Relaxed structures: NbCr2Pd9

One point defect at a time was put into NbCr2Pd9: Pd-on-Nb antisite; Pd vacancy (site 3 of 4). The perfect cell has 48 atoms. Its lattice was held, and the atoms relaxed.

NbCr2Pd9 (P4/mmm), spin-polarized, relaxed in r2SCAN:
{"group": "P4/mmm", "cell": {"a": 3.912, "c": 11.727}, "sites": [["Cr", "2g", 0, 0, 0.3408], ["Nb", "1a", 0, 0, 0], ["Pd", "1c", 0.5, 0.5, 0], ["Pd", "2e", 0, 0.5, 0.5], ["Pd", "2h", 0.5, 0.5, 0.3316], ["Pd", "4i", 0, 0.5, 0.1639]]}

NbCr2Pd9 (P4/mmm), spin-polarized, relaxed in PBEsol:
{"group": "P4/mmm", "cell": {"a": 3.872, "c": 11.592}, "sites": [["Cr", "2g", 0, 0, 0.3417], ["Nb", "1a", 0, 0, 0], ["Pd", "1c", 0.5, 0.5, 0], ["Pd", "2e", 0, 0.5, 0.5], ["Pd", "2h", 0.5, 0.5, 0.333], ["Pd", "4i", 0, 0.5, 0.166]]}

A neutral Pd-on-Nb antisite in NbCr2Pd9 (P4/mmm), 48-atom cell, spin-polarized, relaxed in r2SCAN:
{"group": "I4/mmm", "cell": {"a": 7.823, "c": 23.455}, "sites": [["Cr", "4e", 0, 0, 0.1691], ["Cr", "4e", 0, 0, 0.3298], ["Cr", "8g", 0, 0.5, 0.1683], ["Nb", "2b", 0, 0, 0.5], ["Nb", "4c", 0, 0.5, 0], ["Pd", "2a", 0, 0, 0], ["Pd", "8h", 0.2483, 0.2483, 0.5], ["Pd", "16m", 0.248, 0.248, 0.3336], ["Pd", "16n", 0, 0.2491, 0.4178], ["Pd", "16n", 0, 0.2505, 0.2491], ["Pd", "16n", 0, 0.2537, 0.0834]]}

A neutral Pd-on-Nb antisite in NbCr2Pd9 (P4/mmm), 48-atom cell, spin-polarized, relaxed in PBEsol:
{"group": "I4/mmm", "cell": {"a": 7.744, "c": 23.183}, "sites": [["Cr", "4e", 0, 0, 0.17], ["Cr", "4e", 0, 0, 0.3293], ["Cr", "8g", 0, 0.5, 0.1687], ["Nb", "2b", 0, 0, 0.5], ["Nb", "4c", 0, 0.5, 0], ["Pd", "2a", 0, 0, 0], ["Pd", "8h", 0.2483, 0.2483, 0.5], ["Pd", "16m", 0.2489, 0.2489, 0.333], ["Pd", "16n", 0, 0.2495, 0.4166], ["Pd", "16n", 0, 0.2505, 0.2495], ["Pd", "16n", 0, 0.253, 0.0846]]}

A neutral Pd vacancy (site 3 of 4) in NbCr2Pd9 (P4/mmm), 48-atom cell, spin-polarized, relaxed in r2SCAN:
{"group": "I4mm", "cell": {"a": 7.823, "c": 23.455}, "sites": [["Cr", "8c", 0.2498, 0.2498, 0.5794], ["Cr", "8c", 0.25, 0.25, 0.4201], ["Nb", "8c", 0.2496, 0.2496, 0.2504], ["Pd", "2a", 0, 0, 0.084], ["Pd", "2a", 0, 0, 0.2514], ["Pd", "2a", 0, 0, 0.5834], ["Pd", "2a", 0, 0, 0.7501], ["Pd", "2a", 0, 0, 0.9158], ["Pd", "4b", 0, 0.5, 0.0838], ["Pd", "4b", 0, 0.5, 0.2504], ["Pd", "4b", 0, 0.5, 0.4157], ["Pd", "8d", 0, 0.2462, 0.4978], ["Pd", "8d", 0, 0.2486, 0.3336], ["Pd", "8d", 0, 0.2498, 0.1685], ["Pd", "8d", 0, 0.2502, 0.6682], ["Pd", "8d", 0, 0.2502, 0.8322], ["Pd", "8d", 0, 0.2509, 0.9997]]}

A neutral Pd vacancy (site 3 of 4) in NbCr2Pd9 (P4/mmm), 48-atom cell, spin-polarized, relaxed in PBEsol:
{"group": "I4mm", "cell": {"a": 7.744, "c": 23.183}, "sites": [["Cr", "8c", 0.2493, 0.2493, 0.5787], ["Cr", "8c", 0.2496, 0.2496, 0.9205], ["Nb", "8c", 0.2495, 0.2495, 0.2504], ["Pd", "2a", 0, 0, 0.0835], ["Pd", "2a", 0, 0, 0.2515], ["Pd", "2a", 0, 0, 0.5824], ["Pd", "2a", 0, 0, 0.7502], ["Pd", "2a", 0, 0, 0.9166], ["Pd", "4b", 0, 0.5, 0.0831], ["Pd", "4b", 0, 0.5, 0.2504], ["Pd", "4b", 0, 0.5, 0.4165], ["Pd", "8d", 0, 0.246, 0.4974], ["Pd", "8d", 0, 0.2483, 0.3351], ["Pd", "8d", 0, 0.2499, 0.1674], ["Pd", "8d", 0, 0.25, 0.6671], ["Pd", "8d", 0, 0.2503, 0.8332], ["Pd", "8d", 0, 0.2508, 0.9999]]}
